Relaxed structures: Ti

In pure Ti, one Ti atom in 36 was replaced by Sc, V or Zr. All runs used one cell of 36 atoms, in which the atoms and the lattice relaxed.

Sc substituting for Ti in Ti (P63/mmc), 1 in 36, relaxed in PBE (Quantum ESPRESSO):
{"group": "P-6m2", "cell": {"a": 8.846, "c": 9.326}, "sites": [["Sc", "1a", 0, 0, 0], ["Ti", "1b", 0, 0, 0.5], ["Ti", "1c", "1/3", "2/3", 0], ["Ti", "1d", "1/3", "2/3", 0.5], ["Ti", "1e", "2/3", "1/3", 0], ["Ti", "1f", "2/3", "1/3", 0.5], ["Ti", "6l", 0.0011, 0.3378, 0], ["Ti", "6m", 0.3339, 0.0006, 0.5], ["Ti", "6n", 0.1107, 0.5553, 0.2514], ["Ti", "6n", 0.1136, 0.2271, 0.2533], ["Ti", "6n", 0.4435, 0.2217, 0.2501]]}

Zr substituting for Ti in Ti (P63/mmc), 1 in 36, relaxed in PBE (Quantum ESPRESSO):
{"group": "P-6m2", "cell": {"a": 8.842, "c": 9.344}, "sites": [["Ti", "1b", 0, 0, 0.5], ["Ti", "1c", "1/3", "2/3", 0], ["Ti", "1d", "1/3", "2/3", 0.5], ["Ti", "1e", "2/3", "1/3", 0], ["Ti", "1f", "2/3", "1/3", 0.5], ["Ti", "6l", 0.0022, 0.339, 0], ["Ti", "6m", 0.3346, 0.0013, 0.5], ["Ti", "6n", 0.1109, 0.5554, 0.2514], ["Ti", "6n", 0.1135, 0.2269, 0.2543], ["Ti", "6n", 0.4438, 0.2219, 0.2495], ["Zr", "1a", 0, 0, 0]]}
